Crystal record: Mg3LuAl2N3O3 (C2/m)

Mg3LuAl2N3O3 was derived from MgScNO (P4/mmm) by replacing 33.3% of the Sc by Lu in an ordered pattern, then replacing Sc by Al.

Method
Structure relaxed by r2SCAN in a DFT program. Relaxed separately: the hybrid HSE06 and PBEsol.

Computing times, on virtual CPUs of a shared AMD EPYC server
Method | k-points | One run
r2SCAN | 8×8×6 | 2 min on 1 CPU
PBEsol | 8×8×6 | 72 s on 1 CPU
r2SCAN+D3(BJ) | 8×8×6 | 95 s on 2 CPUs
HSE06 | 8×8×6 | 70 s on 6 CPUs
HISS | 8×8×6 | 85 s on 6 CPUs
One run is the wall time to compute the 12-atom cell from scratch, at fixed geometry with those k-points, plus any analysis of its bands, orbitals and charges, which differs between methods.

Properties
Property | r2SCAN | HSE06 | PBEsol
Band gap (eV) | 3.07 | 3.87 | 2.36
Formation energy (eV/atom) | −2.148 | −1.993 | −2.005
Volume per atom (Å³) | 9.82 | 9.81 | 9.83
Bulk modulus (GPa) | 192 | n/a | 184
Harmonic-mean electron mass (m_e) | 0.294 | 0.288 | 0.274
Harmonic-mean hole mass (m_e) | n/a | 0.44 | n/a

In r2SCAN the gap is direct; the valence edge is mainly N p. The hybrid HISS in a DFT program disagrees on the band gap, giving 4.95 eV.

Stability
At 0 K, the machine-learned potential SevenNet-0 finds it unstable, with imaginary vibration at the zone centre (down to 156i cm⁻¹).

Structure
{"space_group": "C2/m (No. 12)", "abc_angstrom": [9.539, 4.358, 6.009], "angles": [90, 109.29, 90], "sites": [["N", "4i", 0.1765, 0, 0.3545], ["N", "2b", 0, 0.5, 0], ["O", "4i", 0.8221, 0, 0.1737], ["O", "2d", 0, 0.5, 0.5], ["Mg", "4i", 0.3353, 0, 0.1759], ["Mg", "2c", 0, 0, 0.5], ["Lu", "2a", 0, 0, 0], ["Al", "4i", 0.3275, 0, 0.6636]]}